Crystal record: PbMgS2 (R3m)

PbMgS2 was modelled from PbCdSe2 (R3m; itself made from CdS by substitution) by replacing Se by S, then replacing Cd by Hg, then replacing Hg by Mg.

Method
LDA: plane-wave DFT (VASP), gave the structure
PBE0@PBE: hybrid DFT (GPAW), at the LDA geometry
MACE-MPA-0: machine-learned potential, relaxed for itself

Computing times, on virtual CPUs of a shared server
Method | k-points | One run
LDA (VASP) | 10×10×10 | not given
r2SCAN+rVV10 (VASP) | 10×10×10 | not given
PBE0@PBE (GPAW) | 6×6×6 | 25 min on 4 CPUs
MACE-MPA-0 | n/a | under 1 s on 1 CPU
One run is the wall time to compute the 4-atom cell from scratch, at fixed geometry with those k-points, plus any analysis of its bands, orbitals and charges, which differs between methods.

A machine-learned potential finds that this structure, once disturbed, distorts and gains at least 76 meV per atom. Spin-orbit coupling is left out of the properties listed below, though the crystal holds Pb. The formation energy's elemental references include the S8 molecule. In LDA, the valence edge lies off the points of symmetry and was only roughly located, which at times puts the hole mass 10% or more off.

Properties
Property | Method and value
Band gap (eV) | LDA gives 1.05, PBE0@PBE gives 2.49
Formation energy (eV/atom) | LDA gives −0.881, MACE-MPA-0 gives −0.853
Volume per atom (Å³) | LDA gives 26.91, MACE-MPA-0 gives 29.08
Harmonic-mean electron mass (m_e) | LDA gives 0.513
Harmonic-mean hole mass (m_e) | LDA gives 0.67

In LDA the gap is indirect; the valence edge is mainly S p; the conduction edge is mainly Pb p and S p.

Stability
At 0 K, MACE-MPA-0 finds almost no stiffness against one strain.

Structure
data_PbMgS2
_symmetry_space_group_name_H-M 'R3m'
_symmetry_Int_Tables_number 160
_cell_length_a 4.028
_cell_length_b 4.028
_cell_length_c 22.977
_cell_angle_alpha 90
_cell_angle_beta 90
_cell_angle_gamma 120
loop_
_atom_site_label
_atom_site_fract_x
_atom_site_fract_y
_atom_site_fract_z
S1 0 0 0.8913
S2 0 0 0.3624
Mg1 0 0 0.9996
Pb1 0 0 0.4967

Mg has 4 S at 2.42 to 2.49 Å; Pb has 4 S at 2.72 to 3.08 Å.